Relaxed structures: Pd2InSb

Films of Pd2InSb were cut with (001), (010) or (100) faces. Each has the bulk's composition, and bare surfaces. Indices refer to the conventional cell of the ordered crystal (P21/c). The in-plane lattice was held at the bulk's, and all atoms relaxed.

The (001) surface of Pd2InSb (P21/c), 9.2 Å film, relaxed in r2SCAN:
24
Lattice="7.8934 0 0 0 6.3768 0 0 0 21.4787" pbc="T T F"
Sb 1.032 0.542 6.44
In 4.934 0.866 6.683
Pd 2.791 2.127 7.643
Pd 0.955 4.427 7.617
Pd 4.939 4.379 7.679
Pd 7.12 2.002 7.825
Sb 6.917 5.789 8.658
In 2.911 5.787 8.759
In 4.826 2.496 9.548
Sb 1.116 2.69 9.646
Pd 4.945 5.28 10.591
Pd 6.963 1.18 10.708
Pd 0.893 5.197 10.77
Pd 2.912 1.097 10.887
Sb 6.741 3.687 11.833
In 3.03 3.88 11.931
In 4.946 0.589 12.719
Sb 0.939 0.588 12.82
Pd 0.736 4.375 13.654
Pd 2.918 1.998 13.8
Pd 5.066 4.25 13.836
Pd 6.902 1.95 13.861
In 2.922 5.511 14.796
Sb 6.825 5.835 15.039

The (010) surface of Pd2InSb (P21/c), 9.4 Å film, relaxed in r2SCAN:
24
Lattice="6.2084 -0.0003 0 -0.0164 7.8934 0 0 0 21.2635" pbc="T T F"
Sb 4.04 6.924 6.221
In 4.855 2.944 6.598
Pd 6.006 0.55 7.287
Pd 5.966 5.35 7.273
Pd 3.082 4.699 7.529
Pd 3.053 1.212 7.611
In 1.128 3.002 8.33
Sb 1.674 6.856 8.274
Sb 4.803 1.014 9.59
In 4.765 4.892 9.666
Pd 3.05 2.887 10.32
Pd 3.131 6.934 10.569
Pd 0.027 6.934 10.694
Pd 6.154 2.887 10.943
In 1.66 4.892 11.597
Sb 1.699 1.015 11.674
In 4.232 3.002 12.934
Sb 4.778 6.856 12.989
Pd 6.157 1.212 13.652
Pd 6.186 4.699 13.735
Pd 2.902 0.55 13.977
Pd 2.862 5.35 13.991
In 1.751 2.944 14.666
Sb 0.936 6.924 15.043

The (010) surface of Pd2InSb (P21/c), 9.4 Å film, relaxed in PBEsol (doubtful: this method may have relaxed the cell to another structure than the given one):
24
Lattice="6.1438 0 0 -0.0158 7.9306 0 0 0 21.2635" pbc="T T F"
Sb 3.941 6.879 6.405
In 4.433 2.993 6.984
Pd 5.88 0.698 7.222
Pd 5.86 5.217 7.319
Pd 3.032 0.937 7.93
Pd 3.031 4.995 8.074
In 1.175 2.976 8.234
Sb 1.281 6.929 8.433
Sb 5.031 1.039 9.697
In 5.006 4.916 9.908
Pd 3.171 2.898 10.151
Pd 3.238 7.011 10.273
Pd 0.166 7.011 10.99
Pd 0.099 2.898 11.112
In 1.934 4.916 11.356
Sb 1.959 1.039 11.566
Sb 4.353 6.929 12.83
In 4.247 2.976 13.029
Pd 6.103 4.995 13.189
Pd 6.104 0.937 13.333
Pd 2.788 5.217 13.945
Pd 2.808 0.698 14.042
In 1.361 2.993 14.279
Sb 0.869 6.879 14.858

The (100) surface of Pd2InSb (P21/c), 7.9 Å film, relaxed in r2SCAN:
16
Lattice="6.3768 0 0 0 6.2084 0 0 0 18.9867" pbc="T T F"
In 2.602 1.895 6.565
In 0.587 4.999 6.565
Pd 5.156 3.021 6.683
Pd 4.409 6.125 6.683
Sb 5.867 1.204 8.406
Sb 3.698 4.309 8.406
Pd 1.946 0.054 8.638
Pd 1.242 3.158 8.638
Pd 5.135 3.019 10.349
Pd 4.431 6.123 10.349
Sb 2.679 1.868 10.581
Sb 0.509 4.972 10.581
Pd 1.968 0.051 12.304
Pd 1.221 3.155 12.304
In 5.79 1.177 12.421
In 3.775 4.282 12.421

The (100) surface of Pd2InSb (P21/c), 7.9 Å film, relaxed in PBEsol:
16
Lattice="6.2386 0 0 0 6.1438 0 0 0 18.9867" pbc="T T F"
In 2.5 1.921 6.527
In 0.619 4.993 6.527
Pd 5.093 2.984 6.659
Pd 4.265 6.055 6.659
Sb 5.703 1.168 8.41
Sb 3.655 4.239 8.41
Pd 1.93 0.07 8.626
Pd 1.189 3.142 8.626
Pd 5.049 2.97 10.36
Pd 4.308 6.042 10.36
Sb 2.584 1.873 10.577
Sb 0.536 4.945 10.577
Pd 1.974 0.057 12.328
Pd 1.145 3.129 12.328
In 5.619 1.119 12.46
In 3.739 4.191 12.46
